Relaxed structures: WMoCuAl5

One point defect at a time was put into WMoCuAl5: Mo-on-Al antisite (next to 8 Al and 4 W); Cu vacancy; Mo-on-Cu antisite. The perfect cell has 32 atoms. Its lattice was held, and the atoms relaxed.

A neutral Mo-on-Al antisite (next to 8 Al and 4 W) in WMoCuAl5 (P4/mmm), 32-atom cell, relaxed in PBE (VASP):
{"group": "I4/mmm", "cell": {"a": 7.573, "c": 16.488}, "sites": [["Al", "2a", 0, 0, 0], ["Al", "4c", 0, 0.5, 0], ["Al", "16n", 0, 0.2485, 0.1306], ["Al", "16n", 0, 0.2513, 0.3708], ["Cu", "8f", 0.25, 0.25, 0.25], ["Mo", "2b", 0, 0, 0.5], ["Mo", "4d", 0, 0.5, 0.25], ["Mo", "4e", 0, 0, 0.2521], ["W", "8h", 0.2477, 0.2477, 0]]}

A neutral Mo-on-Cu antisite in WMoCuAl5 (P4/mmm), 32-atom cell, relaxed in PBE (VASP):
{"group": "I4/mmm", "cell": {"a": 7.573, "c": 16.488}, "sites": [["Al", "8f", 0.25, 0.25, 0.25], ["Al", "16n", 0, 0.2494, 0.3805], ["Al", "16n", 0, 0.2511, 0.123], ["Cu", "2b", 0, 0, 0.5], ["Cu", "4c", 0, 0.5, 0], ["Mo", "2a", 0, 0, 0], ["Mo", "8h", 0.247, 0.247, 0], ["W", "4d", 0, 0.5, 0.25], ["W", "4e", 0, 0, 0.2515]]}
